Relaxed structures: Ba3SiO

One point defect at a time was put into Ba3SiO: Si vacancy; Cu interstitial. The perfect cell has 40 atoms. Its lattice was held, and the atoms relaxed.

Ba3SiO (Pnma), relaxed in r2SCAN:
{"group": "Pnma", "cell": {"a": 7.635, "b": 10.75, "c": 7.537}, "sites": [["Ba", "4c", 0.0168, 0.25, 0.0746], ["Ba", "8d", 0.2136, 0.0392, 0.7131], ["O", "4a", 0, 0, 0], ["Si", "4c", 0.0345, 0.75, 0.4898]]}

Ba3SiO (Pnma), relaxed in r2SCAN+D3(BJ)-ATM:
{"group": "Pnma", "cell": {"a": 7.599, "b": 10.703, "c": 7.506}, "sites": [["Ba", "4c", 0.0163, 0.25, 0.0743], ["Ba", "8d", 0.2139, 0.039, 0.7133], ["O", "4a", 0, 0, 0], ["Si", "4c", 0.0337, 0.75, 0.49]]}

A neutral Si vacancy in Ba3SiO (Pnma), 40-atom cell, relaxed in r2SCAN:
39
Lattice="-7.6354 0 -7.5372 7.6354 0 -7.5372 0 -10.7501 0" pbc="T T T"
Ba 0.293 -8.063 -14.462
Ba -1.601 -4.943 -12.94
Ba -1.601 -0.432 -12.94
Si 0.241 -2.688 -11.348
O 3.811 -10.748 -11.243
Si -0.231 -8.063 -11.184
O 3.811 -5.378 -11.243
Ba -3.878 -2.688 -10.804
Ba 3.758 -2.688 -10.685
Ba 1.567 -10.449 -9.729
Ba 1.567 -5.676 -9.729
Ba -2.191 -10.332 -9.198
Ba -2.191 -5.793 -9.198
Ba 5.493 -10.287 -9.093
Ba 5.493 -5.838 -9.093
Ba -0.215 -2.688 -8.039
O -7.581 -5.368 -7.559
O -7.581 -0.007 -7.559
O -0.029 -10.746 -7.532
Si -3.954 -8.063 -7.55
O -0.029 -5.379 -7.532
Si -3.628 -2.688 -7.505
Si 4.086 -2.688 -7.414
Ba -0.067 -8.063 -7.01
Ba -5.44 -4.93 -5.915
Ba 2.106 -4.901 -5.881
Ba 2.106 -0.474 -5.881
Ba -5.44 -0.445 -5.915
Ba -1.69 -4.986 -5.367
Ba -1.69 -0.389 -5.367
Ba 4.014 -8.063 -4.48
Ba -3.764 -8.063 -4.295
Si 0.255 -2.688 -3.899
O 3.817 -10.701 -3.826
O 3.817 -5.424 -3.826
Si -0.305 -8.063 -3.664
Ba 1.674 -10.306 -2.177
Ba 1.674 -5.819 -2.177
Ba -0.017 -2.688 -0.598

A neutral Si vacancy in Ba3SiO (Pnma), 40-atom cell, relaxed in PBEsol:
39
Lattice="-7.5318 0 -7.4183 7.5318 0 -7.4183 0 -10.5945 0" pbc="T T T"
Ba 0.265 -7.946 -14.268
Ba -1.564 -4.852 -12.732
Ba -1.564 -0.445 -12.732
Si 0.261 -2.649 -11.151
O 3.761 -10.588 -11.066
O 3.761 -5.304 -11.066
Si -0.252 -7.946 -11.012
Ba -3.818 -2.649 -10.604
Ba 3.698 -2.649 -10.543
Ba 1.516 -10.307 -9.597
Ba 1.516 -5.585 -9.597
Ba -2.171 -10.195 -9.034
Ba 5.38 -10.157 -8.963
Ba -2.171 -5.696 -9.034
Ba 5.38 -5.735 -8.963
Ba -0.187 -2.649 -7.876
Si -3.93 -7.946 -7.453
O -0.01 -10.58 -7.41
O -7.504 -5.295 -7.442
O -0.01 -5.311 -7.41
Si -3.556 -2.649 -7.352
O -7.504 -0.002 -7.442
Si 4.062 -2.649 -7.305
Ba -0.04 -7.946 -6.884
Ba -5.353 -4.868 -5.834
Ba 2.116 -4.817 -5.802
Ba 2.116 -0.481 -5.802
Ba -5.353 -0.429 -5.834
Ba -1.641 -4.911 -5.277
Ba -1.641 -0.387 -5.277
Ba 3.956 -7.946 -4.344
Ba -3.723 -7.946 -4.249
Si 0.288 -2.649 -3.855
O 3.768 -10.559 -3.753
O 3.768 -5.332 -3.753
Si -0.325 -7.946 -3.588
Ba 1.619 -10.175 -2.158
Ba 1.619 -5.717 -2.158
Ba -0.027 -2.649 -0.6

A neutral Si vacancy in Ba3SiO (Pnma), 40-atom cell, relaxed in r2SCAN+D3(BJ)-ATM:
39
Lattice="-7.5991 0 -7.506 7.5991 0 -7.506 0 -10.7035 0" pbc="T T T"
Ba 0.298 -8.028 -14.405
Ba -1.594 -4.924 -12.886
Ba -1.594 -0.427 -12.886
Si 0.237 -2.676 -11.3
O 3.795 -10.698 -11.191
O 3.795 -5.357 -11.191
Si -0.228 -8.028 -11.141
Ba -3.855 -2.676 -10.764
Ba 3.756 -2.676 -10.64
Ba 1.561 -10.407 -9.687
Ba 1.561 -5.649 -9.687
Ba -2.181 -10.286 -9.162
Ba -2.181 -5.77 -9.162
Ba 5.463 -10.235 -9.046
Ba 5.463 -5.82 -9.046
Ba -0.214 -2.676 -8.004
O -0.03 -10.699 -7.501
Si -3.931 -8.028 -7.513
O -0.03 -5.356 -7.501
O -7.547 -5.347 -7.527
Si -3.617 -2.676 -7.478
O -7.547 -0.005 -7.527
Si 4.064 -2.676 -7.383
Ba -0.063 -8.028 -6.983
Ba -5.416 -4.91 -5.887
Ba 2.094 -4.882 -5.858
Ba 2.094 -0.469 -5.858
Ba -5.416 -0.442 -5.887
Ba -1.684 -4.969 -5.345
Ba -1.684 -0.383 -5.345
Ba 3.987 -8.028 -4.482
Ba -3.75 -8.028 -4.273
Si 0.247 -2.676 -3.881
O 3.798 -10.652 -3.815
O 3.798 -5.403 -3.815
Si -0.296 -8.028 -3.653
Ba 1.667 -10.264 -2.169
Ba 1.667 -5.791 -2.169
Ba -0.013 -2.676 -0.594
